Relaxed structures: Ti5O9

In Ti5O9, one O atom in 18 (site 8 of 9) was replaced by C or As. All runs used one cell of 28 atoms, in which the atoms and the lattice relaxed.

Ti5O9 (P-1), spin-polarized, relaxed in r2SCAN:
{"group": "P-1", "cell": {"a": 5.578, "b": 7.113, "c": 8.476, "alpha": 69.69, "beta": 75.37, "gamma": 71.43}, "sites": [["O", "2i", 0.0855, 0.6341, 0.3672], ["O", "2i", 0.0913, 0.654, 0.6751], ["O", "2i", 0.125, 0.6481, 0.0208], ["O", "2i", 0.1876, 0.031, 0.5416], ["O", "2i", 0.2163, 0.0111, 0.2041], ["O", "2i", 0.2402, 0.0384, 0.8627], ["O", "2i", 0.4178, 0.3035, 0.9185], ["O", "2i", 0.4286, 0.3036, 0.5803], ["O", "2i", 0.4825, 0.3074, 0.2393], ["Ti", "1d", 0.5, 0, 0], ["Ti", "1e", 0.5, 0.5, 0], ["Ti", "2i", 0.1516, 0.3436, 0.7942], ["Ti", "2i", 0.1527, 0.8442, 0.796], ["Ti", "2i", 0.2184, 0.3285, 0.4185], ["Ti", "2i", 0.2277, 0.8253, 0.4237]]}

Ti5O9 (P-1), spin-polarized, relaxed in PBEsol (doubtful):
{"group": "P-1", "cell": {"a": 5.545, "b": 7.098, "c": 8.44, "alpha": 69.46, "beta": 75.09, "gamma": 71.38}, "sites": [["O", "2i", 0.0854, 0.633, 0.366], ["O", "2i", 0.0912, 0.6516, 0.6769], ["O", "2i", 0.1274, 0.647, 0.022], ["O", "2i", 0.1871, 0.0331, 0.5422], ["O", "2i", 0.2177, 0.0137, 0.2027], ["O", "2i", 0.2379, 0.0392, 0.8627], ["O", "2i", 0.4193, 0.3037, 0.9177], ["O", "2i", 0.4299, 0.3057, 0.5791], ["O", "2i", 0.4797, 0.3085, 0.2379], ["Ti", "1d", 0.5, 0, 0], ["Ti", "1e", 0.5, 0.5, 0], ["Ti", "2i", 0.1514, 0.8435, 0.7942], ["Ti", "2i", 0.1562, 0.3416, 0.7942], ["Ti", "2i", 0.2179, 0.3292, 0.4222], ["Ti", "2i", 0.2208, 0.8253, 0.426]]}

C substituting for O (site 8 of 9) in Ti5O9 (P-1), 1 in 18, spin-polarized, relaxed in r2SCAN:
28
Lattice="5.6257 -0.0101 -0.0093 2.27 6.7191 0.0003 2.2047 2.3456 7.8257" pbc="T T T"
Ti 5.518 0.003 0.023
C 5.059 4.372 0.033
O 2.407 4.803 0.45
O 4.056 6.865 0.813
O 4.503 0.51 1.484
Ti 4.106 5.002 1.592
Ti 2.855 1.709 1.713
O 6.804 2.632 1.744
O 3.986 3.106 2.291
O 5.653 5.028 2.778
O 2.794 5.485 3.216
Ti 5.665 3.17 3.298
Ti 6.793 6.503 3.349
O 5.098 7.597 3.477
O 5.631 1.323 3.953
O 7.314 3.216 4.387
O 4.507 3.709 4.943
Ti 2.819 4.668 4.912
Ti 3.926 8.041 4.938
O 6.777 5.798 5.138
O 3.803 6.279 5.839
O 5.527 8.285 6.174
O 6.305 2.163 6.574
Ti 4.623 2.939 6.659
Ti 5.84 6.329 6.686
O 2.737 4.035 6.9
O 5.211 4.614 7.573
Ti 8.865 5.746 7.78

C substituting for O (site 8 of 9) in Ti5O9 (P-1), 1 in 18, spin-polarized, relaxed in PBEsol (doubtful):
28
Lattice="5.5975 -0.0032 -0.0077 2.2667 6.6975 0.0063 2.1986 2.346 7.795" pbc="T T T"
C 5.062 4.411 0.015
Ti 7.759 6.693 0.009
O 2.407 4.787 0.454
O 4.037 6.852 0.832
O 4.486 0.509 1.474
Ti 4.099 4.99 1.582
Ti 2.849 1.692 1.701
O 6.767 2.624 1.755
O 3.965 3.104 2.283
O 5.632 5.014 2.789
O 2.794 5.472 3.205
Ti 5.63 3.168 3.285
Ti 6.774 6.488 3.332
O 5.081 7.57 3.471
O 5.604 1.331 3.938
O 7.292 3.214 4.367
O 4.5 3.715 4.931
Ti 2.804 4.659 4.906
Ti 3.916 8.011 4.93
O 6.754 5.795 5.124
O 3.793 6.268 5.821
O 5.501 8.271 6.148
O 6.275 2.166 6.541
Ti 4.584 2.932 6.651
Ti 5.814 6.323 6.67
O 2.723 4.025 6.874
O 5.189 4.619 7.551
Ti 8.839 5.733 7.761

As substituting for O (site 8 of 9) in Ti5O9 (P-1), 1 in 18, spin-polarized, relaxed in r2SCAN:
28
Lattice="5.7016 -0.0685 -0.0561 2.2298 6.672 0.0096 2.1438 2.346 8.0147" pbc="T T T"
Ti 1.26 3.101 0.047
As 5.394 4.834 -0.022
O 2.532 4.673 0.492
O 3.888 6.882 0.902
O 6.792 7.064 1.553
Ti 2.849 1.517 1.71
O 6.775 2.588 1.782
Ti 3.851 4.881 1.943
O 3.965 3.077 2.263
O 5.549 4.979 2.917
Ti 5.732 3.102 3.357
O 2.743 5.513 3.368
Ti 6.704 6.501 3.381
O 5.074 7.559 3.606
O 5.62 1.28 4.026
O 7.379 3.217 4.293
O 4.416 3.604 5.038
Ti 3.846 8.066 5.031
Ti 2.852 4.601 5.094
O 6.75 5.713 5.264
O 3.813 6.211 5.939
O 5.376 8.199 6.318
O 6.416 2.391 6.415
Ti 5.707 6.242 6.622
Ti 4.607 2.755 6.868
O 2.714 3.987 7.042
O 5.187 4.572 7.699
Ti 9.799 8.791 7.95

As substituting for O (site 8 of 9) in Ti5O9 (P-1), 1 in 18, spin-polarized, relaxed in PBEsol (doubtful):
28
Lattice="5.6564 -0.0615 -0.0712 2.2202 6.6511 0.0257 2.1084 2.3668 7.9876" pbc="T T T"
As 5.385 4.86 0.023
O 2.526 4.668 0.48
O 3.84 6.85 0.909
O 6.771 7.047 1.57
Ti 2.831 1.517 1.656
O 6.738 2.582 1.75
Ti 3.801 4.891 1.952
O 3.934 3.073 2.241
O 5.511 4.975 2.913
Ti 5.704 3.099 3.272
O 2.723 5.52 3.379
Ti 6.618 6.511 3.409
O 5.001 7.575 3.583
O 5.568 1.313 4.007
O 7.304 3.213 4.275
O 4.373 3.628 5.036
Ti 3.803 8.017 5.042
Ti 2.809 4.591 5.075
O 6.692 5.726 5.263
O 3.761 6.227 5.945
O 5.333 8.212 6.292
O 6.353 2.355 6.373
Ti 5.674 6.273 6.644
Ti 4.538 2.783 6.855
O 2.665 3.977 7.024
O 5.165 4.572 7.681
Ti 9.681 8.806 7.943
Ti 3.382 5.464 7.977
